Relaxed structures: SiC

The amount of In in SiC was varied, by putting it in place of one Si atom (site 3 of 4) in cells of 64 and 16 atoms. In each cell the atoms and the lattice relaxed.

In substituting for Si (site 3 of 4) in SiC (P63mc), 3.12% In, relaxed in r2SCAN (our DFT code):
{"group": "P3m1", "cell": {"a": 6.183, "c": 20.29}, "sites": [["C", "1a", 0, 0, 0.2178], ["C", "1a", 0, 0, 0.4827], ["C", "1a", 0, 0, 0.8443], ["C", "1b", "1/3", "2/3", 0.0923], ["C", "1b", "1/3", "2/3", 0.5945], ["C", "1c", "2/3", "1/3", 0.3426], ["C", "1c", "2/3", "1/3", 0.7213], ["C", "1c", "2/3", "1/3", 0.9684], ["C", "3d", 0.0003, 0.5002, 0.8446], ["C", "3d", 0.1666, 0.3333, 0.9683], ["C", "3d", 0.167, 0.3339, 0.7198], ["C", "3d", 0.1829, 0.3659, 0.3387], ["C", "3d", 0.3328, 0.1664, 0.0922], ["C", "3d", 0.3377, 0.1688, 0.5969], ["C", "3d", 0.5003, 0.0006, 0.4694], ["C", "3d", 0.5009, 0.0017, 0.2156], ["In", "1a", 0, 0, 0.379], ["Si", "1a", 0, 0, 0.1236], ["Si", "1a", 0, 0, 0.7507], ["Si", "1b", "1/3", "2/3", 0.5007], ["Si", "1b", "1/3", "2/3", 0.9991], ["Si", "1c", "2/3", "1/3", 0.2479], ["Si", "1c", "2/3", "1/3", 0.6287], ["Si", "1c", "2/3", "1/3", 0.8752], ["Si", "3d", 0.0003, 0.5001, 0.7513], ["Si", "3d", 0.1667, 0.3333, 0.8752], ["Si", "3d", 0.1669, 0.3337, 0.6265], ["Si", "3d", 0.1691, 0.3383, 0.2472], ["Si", "3d", 0.333, 0.1665, 0.9991], ["Si", "3d", 0.3355, 0.1677, 0.5039], ["Si", "3d", 0.5002, 0.0005, 0.3751], ["Si", "3d", 0.5004, 0.0008, 0.1228]]}

In substituting for Si (site 3 of 4) in SiC (P63mc), 3.12% In, relaxed in PBEsol (our DFT code):
{"group": "P3m1", "cell": {"a": 6.181, "c": 20.29}, "sites": [["C", "1a", 0, 0, 0.2178], ["C", "1a", 0, 0, 0.4827], ["C", "1a", 0, 0, 0.8442], ["C", "1b", "1/3", "2/3", 0.0923], ["C", "1b", "1/3", "2/3", 0.5944], ["C", "1c", "2/3", "1/3", 0.3426], ["C", "1c", "2/3", "1/3", 0.7214], ["C", "1c", "2/3", "1/3", 0.9684], ["C", "3d", 0.0003, 0.5002, 0.8446], ["C", "3d", 0.1666, 0.3333, 0.9682], ["C", "3d", 0.167, 0.3339, 0.7198], ["C", "3d", 0.1827, 0.3653, 0.3388], ["C", "3d", 0.3328, 0.1664, 0.0922], ["C", "3d", 0.3377, 0.1689, 0.597], ["C", "3d", 0.5004, 0.0007, 0.4694], ["C", "3d", 0.5009, 0.0019, 0.2156], ["In", "1a", 0, 0, 0.3792], ["Si", "1a", 0, 0, 0.1236], ["Si", "1a", 0, 0, 0.7507], ["Si", "1b", "1/3", "2/3", 0.5007], ["Si", "1b", "1/3", "2/3", 0.999], ["Si", "1c", "2/3", "1/3", 0.248], ["Si", "1c", "2/3", "1/3", 0.6289], ["Si", "1c", "2/3", "1/3", 0.8751], ["Si", "3d", 0.0003, 0.5002, 0.7513], ["Si", "3d", 0.1667, 0.3333, 0.8751], ["Si", "3d", 0.1669, 0.3338, 0.6264], ["Si", "3d", 0.1691, 0.3382, 0.2472], ["Si", "3d", 0.333, 0.1665, 0.999], ["Si", "3d", 0.336, 0.168, 0.5039], ["Si", "3d", 0.5004, 0.0008, 0.1227], ["Si", "3d", 0.5004, 0.0008, 0.3752]]}

In substituting for Si (site 3 of 4) in SiC (P63mc), 3.12% In, relaxed in r2SCAN+rVV10 (our DFT code):
{"group": "P3m1", "cell": {"a": 6.176, "c": 20.271}, "sites": [["C", "1a", 0, 0, 0.2178], ["C", "1a", 0, 0, 0.4827], ["C", "1a", 0, 0, 0.8443], ["C", "1b", "1/3", "2/3", 0.0923], ["C", "1b", "1/3", "2/3", 0.5945], ["C", "1c", "2/3", "1/3", 0.3426], ["C", "1c", "2/3", "1/3", 0.7213], ["C", "1c", "2/3", "1/3", 0.9684], ["C", "3d", 0.0003, 0.5002, 0.8446], ["C", "3d", 0.1666, 0.3333, 0.9683], ["C", "3d", 0.167, 0.3339, 0.7198], ["C", "3d", 0.1829, 0.3658, 0.3388], ["C", "3d", 0.3328, 0.1664, 0.0922], ["C", "3d", 0.3377, 0.1688, 0.5969], ["C", "3d", 0.5003, 0.0006, 0.4693], ["C", "3d", 0.5009, 0.0018, 0.2156], ["In", "1a", 0, 0, 0.3791], ["Si", "1a", 0, 0, 0.1236], ["Si", "1a", 0, 0, 0.7507], ["Si", "1b", "1/3", "2/3", 0.5007], ["Si", "1b", "1/3", "2/3", 0.9991], ["Si", "1c", "2/3", "1/3", 0.2479], ["Si", "1c", "2/3", "1/3", 0.6288], ["Si", "1c", "2/3", "1/3", 0.8752], ["Si", "3d", 0.0003, 0.5001, 0.7513], ["Si", "3d", 0.1667, 0.3333, 0.8752], ["Si", "3d", 0.1669, 0.3337, 0.6265], ["Si", "3d", 0.1691, 0.3382, 0.2472], ["Si", "3d", 0.333, 0.1665, 0.9991], ["Si", "3d", 0.3355, 0.1678, 0.5039], ["Si", "3d", 0.5003, 0.0006, 0.3751], ["Si", "3d", 0.5004, 0.0008, 0.1228]]}

In substituting for Si (site 3 of 4) in SiC (P63mc), 3.12% In, relaxed in HSE06 (our DFT code):
{"group": "P3m1", "cell": {"a": 6.172, "c": 20.255}, "sites": [["C", "1a", 0, 0, 0.2178], ["C", "1a", 0, 0, 0.4826], ["C", "1a", 0, 0, 0.8443], ["C", "1b", "1/3", "2/3", 0.0923], ["C", "1b", "1/3", "2/3", 0.5945], ["C", "1c", "2/3", "1/3", 0.3426], ["C", "1c", "2/3", "1/3", 0.7214], ["C", "1c", "2/3", "1/3", 0.9684], ["C", "3d", 0.0003, 0.5002, 0.8446], ["C", "3d", 0.1666, 0.3333, 0.9683], ["C", "3d", 0.167, 0.3339, 0.7198], ["C", "3d", 0.183, 0.366, 0.3387], ["C", "3d", 0.3328, 0.1664, 0.0922], ["C", "3d", 0.3377, 0.1688, 0.597], ["C", "3d", 0.5003, 0.0007, 0.4694], ["C", "3d", 0.5009, 0.0018, 0.2155], ["In", "1a", 0, 0, 0.3791], ["Si", "1a", 0, 0, 0.1236], ["Si", "1a", 0, 0, 0.7507], ["Si", "1b", "1/3", "2/3", 0.5007], ["Si", "1b", "1/3", "2/3", 0.999], ["Si", "1c", "2/3", "1/3", 0.2479], ["Si", "1c", "2/3", "1/3", 0.6288], ["Si", "1c", "2/3", "1/3", 0.8751], ["Si", "3d", 0.0003, 0.5002, 0.7513], ["Si", "3d", 0.1667, 0.3333, 0.8751], ["Si", "3d", 0.1669, 0.3337, 0.6265], ["Si", "3d", 0.1691, 0.3383, 0.2471], ["Si", "3d", 0.333, 0.1665, 0.999], ["Si", "3d", 0.3356, 0.1678, 0.5039], ["Si", "3d", 0.5004, 0.0008, 0.1227], ["Si", "3d", 0.5004, 0.0009, 0.3752]]}

In substituting for Si (site 3 of 4) in SiC (P63mc), 12.5% In, spin-polarized, relaxed in r2SCAN (our DFT code):
16
Lattice="3.1105 0 0 -1.5552 2.6938 0 0 0 20.9334" pbc="T T T"
C 0 0 1.79
Si 0 1.796 2.409
C 0 1.796 4.302
Si 1.555 0.898 4.935
C 1.555 0.898 6.782
In 0 1.796 8
C 0 1.796 10.191
Si 0 0 10.777
C 0 0 12.673
Si 1.555 0.898 13.291
C 1.555 0.898 15.183
Si 0 1.796 15.807
C 0 1.796 17.704
Si 1.555 0.898 18.321
C 1.555 0.898 20.212
Si 0 0 20.831

In substituting for Si (site 3 of 4) in SiC (P63mc), 12.5% In, spin-polarized, relaxed in PBEsol (our DFT code):
16
Lattice="3.1082 0 0 -1.5541 2.6917 0 0 0 20.9189" pbc="T T T"
C 0 0 1.79
Si 0 1.794 2.409
C 0 1.794 4.302
Si 1.554 0.897 4.935
C 1.554 0.897 6.784
In 0 1.794 7.999
C 0 1.794 10.178
Si 0 0 10.766
C 0 0 12.661
Si 1.554 0.897 13.279
C 1.554 0.897 15.171
Si 0 1.794 15.794
C 0 1.794 17.691
Si 1.554 0.897 18.307
C 1.554 0.897 20.199
Si 0 0 20.817

In substituting for Si (site 3 of 4) in SiC (P63mc), 12.5% In, spin-polarized, relaxed in r2SCAN+rVV10 (our DFT code):
16
Lattice="3.1066 0 0 -1.5533 2.6904 0 0 0 20.9115" pbc="T T T"
C 0 0 1.788
Si 0 1.794 2.407
C 0 1.794 4.298
Si 1.553 0.897 4.93
C 1.553 0.897 6.776
In 0 1.794 7.993
C 0 1.794 10.179
Si 0 0 10.765
C 0 0 12.659
Si 1.553 0.897 13.277
C 1.553 0.897 15.167
Si 0 1.794 15.79
C 0 1.794 17.686
Si 1.553 0.897 18.301
C 1.553 0.897 20.191
Si 0 0 20.81

In substituting for Si (site 3 of 4) in SiC (P63mc), 12.5% In, spin-polarized, relaxed in r2SCAN0 (VASP):
16
Lattice="3.0923 0 0 -1.5461 2.678 0 0 0 20.8297" pbc="T T T"
C 0 0 1.782
Si 0 1.785 2.398
C 0 1.785 4.282
Si 1.546 0.893 4.907
C 1.546 0.893 6.751
In 0 1.785 7.962
C 0 1.785 10.137
Si 0 0 10.725
C 0 0 12.61
Si 1.546 0.893 13.226
C 1.546 0.893 15.108
Si 0 1.785 15.728
C 0 1.785 17.616
Si 1.546 0.893 18.23
C 1.546 0.893 20.112
Si 0 0 20.728

In substituting for Si (site 3 of 4) in SiC (P63mc), 12.5% In, spin-polarized, relaxed in HSE06 (VASP):
16
Lattice="3.1027 0 0 -1.5514 2.687 0 0 0 20.8842" pbc="T T T"
C 0 0 1.786
Si 0 1.791 2.403
C 0 1.791 4.292
Si 1.551 0.896 4.919
C 1.551 0.896 6.767
In 0 1.791 7.983
C 0 1.791 10.165
Si 0 0 10.753
C 0 0 12.644
Si 1.551 0.896 13.261
C 1.551 0.896 15.149
Si 0 1.791 15.77
C 0 1.791 17.663
Si 1.551 0.896 18.277
C 1.551 0.896 20.165
Si 0 0 20.782
